Crystal record: BaSrPb2Zn2N4 (Amm2)

BaSrPb2Zn2N4 was modelled from SrCaZnN2 (I4mm) by replacing 50% of the Sr by Ba in an ordered pattern, then replacing Ca by Pb.

How was it computed?
We optimised the atoms and lattice with plane-wave r2SCAN in our DFT code, keeping the symmetry. We then ran the hybrid HSE06 (VASP) on the result. For comparison we relaxed it with PBEsol (our DFT code).

Computing times, on virtual CPUs of a shared AMD EPYC server
Method | k-points | One run
r2SCAN (our DFT code) | 6×6×6 | 1.9 min on 1 CPU
r2SCAN (VASP) | 6×6×6 | not given
PBEsol (our DFT code) | 6×6×6 | 78 s on 1 CPU
TM (VASP) | 6×6×6 | not given
revTPSS (VASP) | 6×6×6 | not given
r2SCAN0 (our DFT code) | 3×3×3 | 94 s on 1 CPU
HSE06 (VASP) | 6×6×6 | not given
One run is the wall time to compute the 10-atom cell from scratch, at fixed geometry with those k-points, plus any analysis of its bands, orbitals and charges, which differs between methods. HSE06 (VASP) takes its exact exchange from every second k-point along each axis.

A machine-learned potential finds that this structure, once disturbed, distorts and gains at least 58 meV per atom. Spin-orbit coupling is left out of the properties listed below, though the crystal holds Pb.

Where are the atoms?
Orthorhombic, Amm2 (No. 38), with a = 5.727 Å, b = 5.728 Å, c = 12.078 Å
N 2a (0, 0, 0.5062), 2b (1/2, 0, 0.0077), 2a (0, 0, 0.8056), 2b (1/2, 0, 0.3080)
Pb 2b (1/2, 0, 0.8199), 2a (0, 0, 0.3201)
Zn 2a (0, 0, 0.6565), 2b (1/2, 0, 0.1585)
Ba 2a (0, 0, 0.0075)
Sr 2b (1/2, 0, 0.5013)

What is known of its stability?
At 0 K, PBEsol finds it unstable, with imaginary vibration at the zone centre (down to 177i cm⁻¹).

What does the calculation predict?
Band gap (eV): r2SCAN gives 0.60, HSE06 gives 0.96, PBEsol gives 0.29
Formation energy (eV/atom): r2SCAN gives −0.118, PBEsol gives −0.071
Volume per atom (Å³): r2SCAN gives 19.81, PBEsol gives 19.23
Harmonic-mean electron mass (m_e): r2SCAN gives 0.253

In r2SCAN the gap is indirect; the valence edge is mainly N p. r2SCAN0 typically makes a semiconductor's gap 0.7 eV too wide. The hybrid r2SCAN0 in our DFT code disagrees on the band gap, giving 1.47 eV.